Relaxed structures: Ge3Si3N8

One point defect at a time was put into Ge3Si3N8: Ge vacancy; Si-on-Ge antisite. The perfect cell has 42 atoms. Its lattice was held, and the atoms relaxed.

A neutral Ge vacancy in Ge3Si3N8 (P-6), 42-atom cell, spin-polarized, relaxed in PBEsol:
41
Lattice="7.8351 0 0 -3.9176 6.7854 0 0 0 8.9849" pbc="T T T"
Ge 5.305 1.152 0
N 3.836 2.271 0
N -1.118 2.394 0
Ge 4.143 4.1 0
N 2.406 4.744 0
N -1.158 6.427 0
N 5.448 0.122 1.498
N 1.181 1.887 1.511
Si -0.253 2.804 1.472
N 0.01 4.52 1.524
N 5.003 4.7 1.497
Si 1.615 5.177 1.494
Si -1.354 5.615 1.493
Ge 2.221 1.545 2.926
N 3.924 2.281 2.878
Ge 5.381 1.153 2.986
N -1.028 2.339 3
Ge 4.15 4.11 2.985
N 2.412 4.734 2.998
N -1.341 6.51 3.003
N 5.408 0.128 4.492
N 1.364 2.021 4.492
Si -0.189 2.789 4.492
N 0.01 4.514 4.492
N 5.036 4.624 4.492
Si 1.61 5.174 4.492
Si -1.348 5.6 4.492
Ge 5.381 1.153 5.999
N -1.028 2.339 5.985
Ge 4.15 4.11 6
N 2.412 4.734 5.987
N -1.341 6.51 5.981
Ge 2.221 1.545 6.059
N 3.924 2.281 6.106
N 5.448 0.122 7.487
N 1.181 1.887 7.474
Si -0.253 2.804 7.513
N 0.01 4.52 7.461
N 5.003 4.7 7.488
Si 1.615 5.177 7.491
Si -1.354 5.615 7.492

A neutral Si-on-Ge antisite in Ge3Si3N8 (P-6), 42-atom cell, relaxed in PBEsol:
42
Lattice="7.8351 0 0 -3.9176 6.7854 0 0 0 8.9849" pbc="T T T"
Ge 5.328 1.152 0
Si 2.228 1.54 0
N 3.831 2.225 0
N -1.073 2.339 0
Ge 4.133 4.047 0
N 2.411 4.725 0
N -1.396 6.58 0
N 1.334 2.01 1.42
N 5.418 0.114 1.498
Si -0.236 2.792 1.479
N -0.005 4.522 1.484
N 5.021 4.641 1.484
Si 1.61 5.168 1.494
Si -1.369 5.611 1.486
Ge 5.382 1.153 2.994
Ge 2.236 1.569 2.97
N -1.012 2.327 2.988
N 3.93 2.269 2.993
Ge 4.158 4.083 2.992
N 2.408 4.707 2.991
N -1.374 6.522 2.989
N 5.44 0.114 4.492
N 1.321 2.034 4.492
Si -0.235 2.803 4.492
N -0.001 4.528 4.492
N 5.023 4.656 4.492
Si 1.615 5.165 4.492
Si -1.362 5.61 4.492
Ge 5.382 1.153 5.991
Ge 2.236 1.569 6.015
N -1.012 2.327 5.997
N 3.93 2.269 5.992
Ge 4.158 4.083 5.993
N 2.408 4.707 5.993
N -1.374 6.522 5.996
N 5.418 0.114 7.487
Si -0.236 2.792 7.506
N -0.005 4.522 7.501
N 5.021 4.641 7.501
Si 1.61 5.168 7.491
Si -1.369 5.611 7.499
N 1.334 2.01 7.564
